LiMg3Gd4Cd4 (Amm2)

The starting structure is that of CaMgCd (Amm2), with Ca replaced by Gd, and the Mg on one of its sites replaced by Li.

VASP relaxed the atoms and the lattice in PBE+U, with PBE PAW potentials (Li_sv, Mg, Cd, Gd), a 520 eV cutoff, Gaussian smearing of 0.1 eV, U = 6 eV on Gd f and 3×5×5 k-points along the computed cell's own vectors. The spins are collinear and spin–orbit coupling is left out, so no moment has an orbital part. An atom's moment is the part within a sphere round it, so the atoms' moments needn't add up to the cell's. In a test, a search of spin orders like the one below ended with antiparallel spins for three in four known antiferromagnets, and with parallel ones for seven in eight ferromagnets.

Computing times, on virtual CPUs of a shared Intel Xeon server
Method | k-points | Work | Runs | Total CPU time
PBE+U (VASP) | 3×5×5 | 1 cell of 12 atoms, relaxed | 6 | 24 h
A total includes any relaxation, mostly from another method's geometry, and further runs for band edges, spin states, other properties or references, whose cells and meshes can differ.

The PBE+U formation energy is against the pure elements, each relaxed by the same method, and has no fitted corrections. In a test on known compounds, such values lay typically 0.05 eV per atom from measured enthalpies, and over 0.18 in one case of ten. It doesn't show whether the crystal is stable against other compounds.

Property | Method and value
Net spin moment of the 12-atom cell | PBE+U gives 32.31 μB
Formation energy | PBE+U gives −0.213 eV/atom
Volume | PBE+U gives 24.98 Å³ per atom

In PBE+U the state given has parallel spins, and no gap or one of under 0.1 eV. Its spins started with sizes of 7 μB on Gd. The crystal was first relaxed from a start with parallel spins, and two other patterns of signs were then tried at that geometry. The first state is the one given. The nearest other had antiparallel spins that cancel, and lay 17 meV per atom of Gd above it. An order that wasn't tried may lie lower. The relaxation kept the symmetry of the atoms and their starting spins. Any distortions of under 0.02 Å were then averaged out.

The crystal is orthorhombic, Amm2 (No. 38), with a = 9.637 Å, b = 6.061 Å, c = 10.266 Å. These and the sites are of the conventional cell, and the computed one has 12 atoms.

Element | Site | Position | Spin moment in PBE+U (μB)
Li | 2b | 1/2, 0, 0.1600 | 0.01
Mg | 4d | 0, 0.2543, 0.0860 | 0.01
Mg | 2a | 0, 0, 0.8324 | 0.01
Cd | 4c | 0.2514, 0, 0.0053 | 0.01
Cd | 4e | 1/2, 0.2431, 0.4094 | 0.02
Gd | 4c | 0.3158, 0, 0.6683 | 7.17
Gd | 4c | 0.1956, 0, 0.3348 | 7.14